Relaxed structures: LuNbO4

Films of LuNbO4 with (001) faces were cut to different thicknesses. Each has the bulk's composition, and bare surfaces. Indices refer to the conventional cell of the ordered crystal (P2/c). The in-plane lattice was held at the bulk's, and all atoms relaxed.

LuNbO4 (P2/c), relaxed in PBE (Quantum ESPRESSO):
{"group": "P2/c", "cell": {"a": 5.048, "b": 5.411, "c": 5.224, "beta": 95.31}, "sites": [["Lu", "2f", 0.5, 0.2378, 0.25], ["Nb", "2e", 0, 0.2941, 0.75], ["O", "4g", 0.2384, 0.4345, 0.5099], ["O", "4g", 0.2527, 0.0798, 0.9117]]}

The (001) surface of LuNbO4 (P2/c), 5.2 Å film, relaxed in PBE (Quantum ESPRESSO):
12
Lattice="5.0479 0 0 0 5.4097 0 0 0 18.0557" pbc="T T F"
O 0.779 2.81 6.767
O 3.771 5.304 6.767
Nb 4.799 4.057 7.652
Lu 2.275 1.352 7.821
O 3.474 2.986 8.546
O 1.077 5.128 8.546
O 3.474 0.282 9.51
O 1.077 2.423 9.51
Lu 2.275 4.057 10.235
Nb 4.799 1.352 10.404
O 0.78 0.106 11.289
O 3.771 2.599 11.289

The (001) surface of LuNbO4 (P2/c), 7.8 Å film, relaxed in PBE (Quantum ESPRESSO):
18
Lattice="5.0479 0 0 0 5.4097 0 0 0 20.671" pbc="T T F"
O 0.65 2.806 6.741
O 3.661 5.251 6.744
Nb 4.682 4.029 7.67
Lu 2.157 1.326 7.766
O 3.34 2.945 8.562
O 0.974 5.118 8.556
O 3.455 0.244 9.402
O 0.853 2.418 9.397
Nb 4.675 1.336 10.335
Lu 2.151 4.036 10.335
O 0.847 0.244 11.269
O 3.449 2.418 11.274
O 0.963 2.945 12.109
O 3.328 5.118 12.115
Lu 2.145 1.326 12.905
Nb 4.668 4.029 13.001
O 3.652 2.806 13.93
O 0.641 5.251 13.927

The (001) surface of LuNbO4 (P2/c), 10.5 Å film, relaxed in PBE (Quantum ESPRESSO):
24
Lattice="5.0479 0 0 0 5.4097 0 0 0 23.2863" pbc="T T F"
O 0.586 2.827 6.706
O 3.623 5.284 6.741
Nb 4.646 4.052 7.652
Lu 2.126 1.355 7.764
O 0.958 5.124 8.521
O 3.281 3.01 8.578
O 0.781 2.445 9.345
O 3.412 0.338 9.398
Lu 2.074 4.09 10.273
Nb 4.607 1.432 10.367
O 0.768 0.3 11.266
O 3.318 2.454 11.334
O 0.736 2.956 11.952
O 3.286 5.11 12.02
Nb 4.495 3.978 12.919
Lu 1.979 1.32 13.013
O 3.273 2.965 13.941
O 0.641 5.072 13.888
O 0.773 2.399 14.708
O 3.096 0.285 14.765
Lu 1.927 4.055 15.523
Nb 4.456 1.358 15.634
O 0.431 0.125 16.546
O 3.468 2.583 16.58
